Relaxed structures: CdZn2STe2

Films of CdZn2STe2 with (100) faces were cut to different thicknesses. Each has the bulk's composition, and bare surfaces. Indices refer to the conventional cell of the ordered crystal (I-4m2). The in-plane lattice was held at the bulk's, and all atoms relaxed.

CdZn2STe2 (I-4m2), relaxed in r2SCAN+D3(BJ)-ATM:
{"group": "I-4m2", "cell": {"a": 4.233, "c": 18.038}, "sites": [["Cd", "2a", 0, 0, 0], ["S", "2c", 0, 0.5, 0.25], ["Te", "4f", 0, 0.5, 0.6], ["Zn", "4e", 0, 0, 0.3152]]}

The (100) surface of CdZn2STe2 (I-4m2), 4.2 Å film, relaxed in HSE06:
12
Lattice="18.1736 0 0 0 4.2704 0 0 0 15.1088" pbc="T T F"
Te 1.334 0 5.617
Te 8.185 0 5.615
Zn 2.695 2.135 6.189
Zn 5.765 0 6.497
S 4.826 2.135 6.898
Cd 9 2.135 7.146
Cd 18.086 0 7.963
S 13.913 0 8.211
Zn 14.851 2.135 8.612
Zn 11.782 0 8.919
Te 10.421 2.135 9.492
Te 17.271 2.135 9.493

The (100) surface of CdZn2STe2 (I-4m2), 4.2 Å film, relaxed in PBEsol:
12
Lattice="17.9553 0 0 0 4.2177 0 0 0 15.1088" pbc="T T F"
Te 1.313 0 5.566
Te 8.105 0 5.661
Zn 2.657 2.109 6.167
Zn 5.694 0 6.498
S 4.758 2.109 6.893
Cd 8.894 2.109 7.21
Cd 17.872 0 7.898
S 13.736 0 8.216
Zn 14.672 2.109 8.61
Zn 11.634 0 8.941
Te 17.083 2.109 9.448
Te 10.291 2.109 9.543

The (100) surface of CdZn2STe2 (I-4m2), 4.2 Å film, relaxed in r2SCAN:
12
Lattice="18.1318 0 0 0 4.2501 0 0 0 15.1088" pbc="T T F"
Te 1.354 0 5.608
Te 8.152 0 5.633
Zn 2.696 2.125 6.207
Zn 5.745 0 6.517
S 4.813 2.125 6.917
Cd 8.971 2.125 7.177
Cd 18.037 0 7.932
S 13.878 0 8.192
Zn 14.811 2.125 8.592
Zn 11.761 0 8.902
Te 10.42 2.125 9.501
Te 17.218 2.125 9.476

The (100) surface of CdZn2STe2 (I-4m2), 4.2 Å film, relaxed in r2SCAN+D3(BJ)-ATM:
12
Lattice="18.0339 0 0 0 4.2338 0 0 0 15.1088" pbc="T T F"
Te 7.979 0 5.571
Te 1.426 0 5.784
Zn 2.737 2.117 6.459
Zn 5.703 0 6.75
Cd 8.902 2.117 7.062
S 4.813 2.117 7.279
S 13.83 0 7.83
Cd 17.919 0 8.047
Zn 14.72 2.117 8.359
Zn 11.754 0 8.65
Te 10.443 2.117 9.325
Te 16.996 2.117 9.538

The (100) surface of CdZn2STe2 (I-4m2), 6.3 Å film, relaxed in HSE06:
18
Lattice="18.1736 0 0 0 4.2704 0 0 0 17.2176" pbc="T T F"
Te 1.877 0 6.183
Te 7.179 0 6.22
S 13.719 0 6.585
Cd 8.768 2.135 6.836
Zn 14.686 2.135 6.928
Zn 3.099 2.135 6.973
Cd 0.402 0 8.609
Zn 5.999 0 8.609
Zn 12.537 0 8.609
S 4.725 2.135 8.609
Te 10.914 2.135 8.609
Te 16.701 2.135 8.609
Zn 3.099 2.135 10.244
Zn 14.686 2.135 10.289
Cd 8.768 2.135 10.381
S 13.719 0 10.633
Te 1.877 0 11.034
Te 7.179 0 10.998

The (100) surface of CdZn2STe2 (I-4m2), 6.3 Å film, relaxed in PBEsol:
18
Lattice="17.9553 0 0 0 4.2177 0 0 0 17.2176" pbc="T T F"
Te 1.857 0 6.185
Te 7.065 0 6.237
S 13.548 0 6.592
Cd 8.643 2.109 6.9
Zn 3.051 2.109 7.014
Zn 14.504 2.109 6.982
Cd 0.439 0 8.609
Zn 5.928 0 8.609
Zn 12.41 0 8.609
S 4.679 2.109 8.609
Te 10.808 2.109 8.609
Te 16.53 2.109 8.609
Zn 3.051 2.109 10.203
Zn 14.504 2.109 10.236
Cd 8.643 2.109 10.318
S 13.548 0 10.626
Te 1.857 0 11.033
Te 7.065 0 10.981

The (100) surface of CdZn2STe2 (I-4m2), 6.3 Å film, relaxed in r2SCAN:
18
Lattice="18.1318 0 0 0 4.2501 0 0 0 17.2176" pbc="T T F"
Te 1.895 0 6.175
Te 7.133 0 6.227
S 13.692 0 6.596
Cd 8.727 2.125 6.872
Zn 3.092 2.125 6.991
Zn 14.647 2.125 6.963
Cd 0.434 0 8.609
Zn 5.973 0 8.609
Zn 12.518 0 8.609
S 4.712 2.125 8.609
Te 10.902 2.125 8.609
Te 16.676 2.125 8.609
Zn 3.092 2.125 10.227
Cd 8.727 2.125 10.346
Zn 14.647 2.125 10.255
S 13.692 0 10.622
Te 1.895 0 11.042
Te 7.133 0 10.99

The (100) surface of CdZn2STe2 (I-4m2), 6.3 Å film, relaxed in r2SCAN+D3(BJ)-ATM:
18
Lattice="18.0339 0 0 0 4.2338 0 0 0 17.2176" pbc="T T F"
Te 1.883 0 6.169
Te 7.08 0 6.224
S 13.616 0 6.593
Cd 8.676 2.117 6.873
Zn 3.08 2.117 6.988
Zn 14.573 2.117 6.963
Cd 0.446 0 8.609
Zn 5.94 0 8.609
Zn 12.453 0 8.609
S 4.688 2.117 8.609
Te 10.842 2.117 8.609
Te 16.594 2.117 8.609
Zn 3.08 2.117 10.229
Cd 8.676 2.117 10.344
Zn 14.573 2.117 10.255
S 13.616 0 10.625
Te 1.883 0 11.048
Te 7.08 0 10.994

The (100) surface of CdZn2STe2 (I-4m2), 8.4 Å film, relaxed in HSE06:
24
Lattice="18.1736 0 0 0 4.2704 0 0 0 19.3265" pbc="T T F"
Te 2.15 0 6.191
Te 6.999 0 6.298
S 13.658 0 6.43
Zn 14.589 2.135 6.831
Cd 8.571 2.135 6.998
Zn 3.194 2.135 7.234
Cd 0.282 0 8.261
Zn 12.418 0 8.39
Te 16.627 2.135 8.461
Te 10.836 2.135 8.567
Zn 5.93 0 8.697
S 4.701 2.135 8.964
S 13.788 0 10.363
Zn 15.017 2.135 10.63
Te 1.749 0 10.759
Te 7.541 0 10.865
Zn 3.331 2.135 10.937
Cd 9.369 2.135 11.065
Zn 12.28 0 12.093
Cd 17.658 0 12.329
Zn 5.502 0 12.496
S 4.572 2.135 12.896
Te 16.086 2.135 13.028
Te 11.237 2.135 13.136

The (100) surface of CdZn2STe2 (I-4m2), 8.4 Å film, relaxed in PBEsol:
24
Lattice="17.9553 0 0 0 4.2177 0 0 0 19.3265" pbc="T T F"
Te 2.152 0 6.21
Te 6.875 0 6.334
S 13.477 0 6.443
Zn 14.395 2.109 6.886
Cd 8.437 2.109 7.073
Zn 3.161 2.109 7.284
Cd 0.306 0 8.271
Zn 12.277 0 8.4
Te 16.439 2.109 8.47
Te 10.715 2.109 8.583
Zn 5.863 0 8.726
S 4.658 2.109 8.993
S 13.635 0 10.334
Zn 14.841 2.109 10.601
Te 1.737 0 10.743
Te 7.461 0 10.856
Zn 3.299 2.109 10.927
Cd 9.283 2.109 11.055
Zn 12.139 0 12.043
Cd 17.415 0 12.254
Zn 5.418 0 12.441
S 4.499 2.109 12.883
Te 15.853 2.109 12.993
Te 11.13 2.109 13.116

The (100) surface of CdZn2STe2 (I-4m2), 8.4 Å film, relaxed in r2SCAN:
24
Lattice="18.1318 0 0 0 4.2501 0 0 0 19.3265" pbc="T T F"
Te 2.177 0 6.2
Te 6.941 0 6.316
S 13.63 0 6.44
Zn 14.545 2.125 6.863
Cd 8.518 2.125 7.041
Zn 3.197 2.125 7.259
Cd 0.307 0 8.27
Zn 12.395 0 8.388
Te 16.593 2.125 8.464
Te 10.821 2.125 8.554
Zn 5.91 0 8.716
S 4.69 2.125 8.984
S 13.756 0 10.343
Zn 14.976 2.125 10.61
Te 1.755 0 10.772
Te 7.527 0 10.862
Zn 3.329 2.125 10.939
Cd 9.373 2.125 11.056
Zn 12.263 0 12.068
Cd 17.584 0 12.286
Zn 5.479 0 12.463
S 4.564 2.125 12.887
Te 16.007 2.125 13.01
Te 11.243 2.125 13.126

The (100) surface of CdZn2STe2 (I-4m2), 8.4 Å film, relaxed in r2SCAN+D3(BJ)-ATM:
24
Lattice="18.0339 0 0 0 4.2338 0 0 0 19.3265" pbc="T T F"
Te 2.172 0 6.199
Te 6.883 0 6.315
S 13.558 0 6.435
Zn 14.472 2.117 6.869
Cd 8.46 2.117 7.052
Zn 3.185 2.117 7.266
Cd 0.315 0 8.273
Zn 12.329 0 8.383
Te 16.509 2.117 8.474
Te 10.761 2.117 8.555
Zn 5.876 0 8.719
S 4.666 2.117 8.994
S 13.683 0 10.332
Zn 14.893 2.117 10.608
Te 1.744 0 10.771
Te 7.492 0 10.852
Zn 3.312 2.117 10.943
Cd 9.332 2.117 11.054
Zn 12.202 0 12.061
Cd 17.477 0 12.275
Zn 5.455 0 12.458
S 4.541 2.117 12.892
Te 15.9 2.117 13.011
Te 11.189 2.117 13.128
